Triclinic ScAlBr5Cl from first principles

ScAlBr5Cl was derived from ScAlCl6 (R-3; itself made from ScF3 by substitution) by replacing 83.3% of the Cl by Br in an ordered pattern.

The geometry is from PBE (VASP, 450 eV cutoff). Single-point runs followed with G0W0@PBE (VASP) and MS2 (GPAW). Values from the machine-learned potential PET-OMat-S follow a separate relaxation.

Computing times, on virtual CPUs of a shared server
Method | k-points | One run
PBE (VASP) | 5×5×5 | not given
MS2 (GPAW) | 5×5×5 | 15 min on 8 CPUs
G0W0@PBE (VASP) | 2×2×2 | not given
PET-OMat-S | n/a | 2.5 s on 1 CPU
One run is the wall time to compute the 8-atom cell from scratch, at fixed geometry with those k-points, plus any analysis of its bands, orbitals and charges, which differs between methods.

The G0W0@PBE gap is rough, as its k-mesh is coarse. The formation energy's elemental references include the Br2 molecule.

Triclinic, P1 (No. 1), with a = 6.535 Å, b = 6.539 Å, c = 6.954 Å, α = 117.4°, β = 91.2°, γ = 119.1°
Al (0.498, 0.003, 0.494)
Br (0.596, 0.857, 0.746), (0.264, 0.158, 0.747), (0.892, 0.485, 0.738), (0.740, 0.849, 0.255), (0.110, 0.516, 0.256)
Cl (0.391, 0.128, 0.259)
Sc (0.009, 0.003, 0.004)

Sc has 5 Br at 2.66 to 2.68 and 1 Cl at 2.56 Å; Al has 5 Br at 2.53 to 2.55 and 1 Cl at 2.35 Å.

At 0 K, PET-OMat-S finds no imaginary vibration in a supercell of 64 atoms. Its PBE energy of mixing from ScAlCl6 and ScAlBr6 in the R-3 structure is +5 meV/atom.

Band gap (eV): PBE gives 2.09, G0W0@PBE gives 4.17, MS2 gives 2.57
Formation energy (eV/atom): PBE gives −1.439, PET-OMat-S gives −1.517
Volume per atom (Å³): PBE gives 27.34, PET-OMat-S gives 27.39
Bulk modulus (GPa): PET-OMat-S gives 24
Harmonic-mean hole mass (m_e): PBE gives 0.79

In PBE the gap is indirect; the valence edge is mainly Br p; the conduction edge is mainly Sc d.